Relaxed structures: NbCo3

Films of NbCo3 were cut with (001) or (100) faces. Each has the bulk's composition, and bare surfaces. Indices refer to the conventional cell of the ordered crystal (Pmmn). On the hexagonal axes of the simpler crystal in which Co and Nb aren't told apart, (001) is of the type {10-10} and (100) is of the type {0001}. The in-plane lattice was held at the bulk's, and all atoms relaxed.

The (001) surface of NbCo3 (Pmmn), 9.0 Å film, spin-polarized, relaxed in PBEsol (GPAW):
16
Lattice="4.0771 0 0 0 5.1042 0 0 0 20.6312" pbc="T T F"
Nb 2.039 2.552 6.641
Co 2.039 0 6.813
Co 0 1.229 7.329
Co 0 3.875 7.329
Co 2.039 1.311 8.793
Co 2.039 3.793 8.793
Co 0 2.552 9.388
Nb 0 0 9.622
Nb 2.039 2.552 11.009
Co 2.039 0 11.244
Co 0 1.241 11.838
Co 0 3.863 11.838
Co 2.039 1.323 13.302
Co 2.039 3.781 13.302
Co 0 2.552 13.818
Nb 0 0 13.99

The (100) surface of NbCo3 (Pmmn), 8.2 Å film, spin-polarized, relaxed in PBEsol (GPAW):
16
Lattice="5.1042 0 0 0 4.501 0 0 0 19.1159" pbc="T T F"
Nb 2.552 0.721 6.542
Co 0 0.805 6.525
Co 1.208 2.988 6.523
Co 3.896 2.988 6.523
Co 1.276 1.535 8.502
Co 3.828 1.535 8.502
Co 2.552 3.656 8.489
Nb 0 3.816 8.559
Nb 2.552 0.685 10.557
Co 0 0.845 10.627
Co 1.276 2.966 10.613
Co 3.829 2.966 10.613
Co 1.344 1.513 12.593
Co 3.76 1.513 12.593
Co 2.552 3.696 12.591
Nb 0 3.78 12.574
